Relaxed structures: Ga2Al5P2As5

In Ga2Al5P2As5, every Ga atom was replaced by B or In. Each began in the structure of Ga2Al5P2As5, and the atoms and the lattice relaxed within its symmetry.

Ga2Al5P2As5 (R3m), relaxed in PBE+D3 (CP2K):
{"group": "R3m", "cell": {"a": 3.992, "c": 68.424}, "sites": [["Al", "3a", 0, 0, 0.002], ["Al", "3a", 0, 0, 0.1417], ["Al", "3a", 0, 0, 0.4266], ["Al", "3a", 0, 0, 0.5719], ["Al", "3a", 0, 0, 0.7143], ["As", "3a", 0, 0, 0.1056], ["As", "3a", 0, 0, 0.2506], ["As", "3a", 0, 0, 0.5359], ["As", "3a", 0, 0, 0.8206], ["As", "3a", 0, 0, 0.9659], ["Ga", "3a", 0, 0, 0.2867], ["Ga", "3a", 0, 0, 0.8568], ["P", "3a", 0, 0, 0.3918], ["P", "3a", 0, 0, 0.6795]]}

B2Al5P2As5 (R3m), relaxed in PBE+D3 (CP2K):
{"group": "R3m", "cell": {"a": 3.81, "c": 66.179}, "sites": [["Al", "3a", 0, 0, 0.1456], ["Al", "3a", 0, 0, 0.4277], ["Al", "3a", 0, 0, 0.5718], ["Al", "3a", 0, 0, 0.7129], ["Al", "3a", 0, 0, 0.998], ["As", "3a", 0, 0, 0.1086], ["As", "3a", 0, 0, 0.2526], ["As", "3a", 0, 0, 0.5344], ["As", "3a", 0, 0, 0.8264], ["As", "3a", 0, 0, 0.9607], ["B", "3a", 0, 0, 0.2842], ["B", "3a", 0, 0, 0.8579], ["P", "3a", 0, 0, 0.3921], ["P", "3a", 0, 0, 0.6772]]}

In2Al5P2As5 (R3m), relaxed in PBE+D3 (CP2K):
{"group": "R3m", "cell": {"a": 4.071, "c": 70.117}, "sites": [["Al", "3a", 0, 0, 0.0044], ["Al", "3a", 0, 0, 0.1393], ["Al", "3a", 0, 0, 0.4258], ["Al", "3a", 0, 0, 0.5719], ["Al", "3a", 0, 0, 0.7151], ["As", "3a", 0, 0, 0.104], ["As", "3a", 0, 0, 0.2499], ["As", "3a", 0, 0, 0.5369], ["As", "3a", 0, 0, 0.8173], ["As", "3a", 0, 0, 0.9695], ["In", "3a", 0, 0, 0.2877], ["In", "3a", 0, 0, 0.8551], ["P", "3a", 0, 0, 0.3919], ["P", "3a", 0, 0, 0.6812]]}

In2Al5P2As5 (R3m), held on the lattice of Ga2Al5P2As5, relaxed in PBE (VASP):
{"group": "R3m", "cell": {"a": 4.011, "c": 68.74}, "sites": [["Al", "3a", 0, 0, 0.0046], ["Al", "3a", 0, 0, 0.1393], ["Al", "3a", 0, 0, 0.4258], ["Al", "3a", 0, 0, 0.572], ["Al", "3a", 0, 0, 0.7152], ["As", "3a", 0, 0, 0.104], ["As", "3a", 0, 0, 0.2498], ["As", "3a", 0, 0, 0.537], ["As", "3a", 0, 0, 0.8172], ["As", "3a", 0, 0, 0.9696], ["In", "3a", 0, 0, 0.2876], ["In", "3a", 0, 0, 0.855], ["P", "3a", 0, 0, 0.3918], ["P", "3a", 0, 0, 0.6811]]}

In2Al5P2As5 (R3m), held on the lattice of Ga2Al5P2As5, relaxed in PBE+D3 (CP2K):
{"group": "R3m", "cell": {"a": 3.992, "c": 68.422}, "sites": [["Al", "3a", 0, 0, 0.0047], ["Al", "3a", 0, 0, 0.1393], ["Al", "3a", 0, 0, 0.4258], ["Al", "3a", 0, 0, 0.572], ["Al", "3a", 0, 0, 0.7152], ["As", "3a", 0, 0, 0.1039], ["As", "3a", 0, 0, 0.2498], ["As", "3a", 0, 0, 0.537], ["As", "3a", 0, 0, 0.8172], ["As", "3a", 0, 0, 0.9696], ["In", "3a", 0, 0, 0.2876], ["In", "3a", 0, 0, 0.855], ["P", "3a", 0, 0, 0.3918], ["P", "3a", 0, 0, 0.6811]]}
